Monoclinic La2AlGaO6 from first principles

This crystal was modelled from LaGaO3 (Imma) by replacing 50% of the Ga by Al in an ordered pattern.

We optimised the atoms and lattice with plane-wave PBEsol in our DFT code, keeping the symmetry. We then ran the hybrid PBE0 (our DFT code) on the result. For comparison we relaxed it with the machine-learned potential MACE-MPA-0.

Computing times, on virtual CPUs of a shared Intel Xeon (Granite Rapids) server
Method | k-points | One run
PBEsol (our DFT code) | 6×6×6 | 74 s on 1 CPU
r2SCAN+D3(BJ) (our DFT code) | 6×6×6 | 47 s on 1 CPU
PBE0 (our DFT code) | 4×4×4 | 2.2 min on 2 CPUs
MACE-MPA-0 | n/a | under 1 s on 1 CPU
One run is the wall time to compute the 10-atom cell from scratch, at fixed geometry with those k-points, plus any analysis of its bands, orbitals and charges, which differs between methods.

The crystal is monoclinic (C2/m). Its primitive cell in extended XYZ format, in Å:
10
Lattice="2.7019 2.7281 3.8175 -2.7019 2.7223 -3.8134 -2.7019 -2.7223 3.8134" pbc="T T T"
O -4.03 1.335 -0.258
O 1.329 1.393 4.076
O -1.373 1.335 -0.258
O -1.329 1.393 4.076
O 0 2.379 1.945
O -2.702 0.349 1.872
Al -2.702 0 0
Ga 0 2.725 0.002
La 0 0.026 5.724
La -2.702 2.702 -1.907

At 0 K, PBEsol finds no imaginary vibration at the zone centre, though MACE-MPA-0 finds it unstable, with imaginary vibration in a supercell of 80 atoms (down to 46i cm⁻¹). Its PBEsol energy of mixing from LaGaO3 and LaAlO3 in the Imma structure is +4 meV/atom.

Property | PBEsol | PBE0 | MACE-MPA-0
Band gap (eV) | 3.88 | 6.18 | n/a
Formation energy (eV/atom) | −3.082 | n/a | −3.149
Volume per atom (Å³) | 11.24 | n/a | 11.65
Bulk modulus (GPa) | 187 | n/a | 178

In PBEsol the gap is indirect; the valence edge is mainly O p; the conduction edge is mainly La d. The hybrid HSE06@PBE in the program GPAW has no result, as it didn't converge within the allowed steps.